Computed properties of MnNi2Si (P42/mmc)

This crystal was built from FeNi2Si (Fm-3m; itself made from Co2FeSi by substitution) by replacing Fe by Mn, then rearranging the Si and Mn atoms into a pattern of space group P42/mmc.

Method
PBEsol: plane-wave DFT (VASP), gave the structure
PET-OMat-S: machine-learned potential, relaxed for itself

Computing times, on virtual CPUs of a shared server
Method | k-points | One run
PBEsol (VASP) | 6×6×6 | 3.1 min on 12 CPUs
PET-OMat-S | n/a | under 1 s on 1 CPU
One run is the wall time to compute the 16-atom cell from scratch, at fixed geometry with those k-points, plus any analysis of its bands, orbitals and charges, which differs between methods.

The density of states is a broadened average over interpolated bands, and can be 20% or more from the value at the Fermi level itself. The formation energy's elemental references include antiferromagnetic fcc Mn. Bulk MnNi2Si (P42/mmc order) was computed with parallel spins. At its relaxed geometry under PBEsol, the lower of two antiparallel starts ends about 125 meV per magnetic atom lower, so the moment, gap and stability given are not the ground state's. A review of the runs doubts the density of states, as the average over energy may be far from the value at the Fermi level itself, and can even change the other way.

Structure
The crystal is tetragonal, P42/mmc (No. 131), with a = 5.870 Å, c = 5.198 Å. Its sites are Si 2c (0, 1/2, 0), 2b (1/2, 1/2, 0); Mn 2a (0, 0, 0), 2d (1/2, 0, 0); Ni 8n (0.265, 0.265, 1/4).

Properties
Property | Method and value
Formation energy (eV/atom) | PBEsol gives −0.304, PET-OMat-S gives −0.290
Spin moment per atom (μB) | PBEsol gives 0.93
Volume per atom (Å³) | PBEsol gives 11.19, PET-OMat-S gives 11.62
Density of states within 0.4 eV of E_F (states/eV per atom) | PBEsol gives 0.71

It has no band gap in PBEsol, and the states at the Fermi level are mainly Ni d and Mn d.

Stability
At 0 K, PET-OMat-S finds it unstable, with imaginary vibration at the zone centre (down to 32i cm⁻¹). In PBEsol another ordering, of space group Fm-3m, lies 94 meV/atom lower.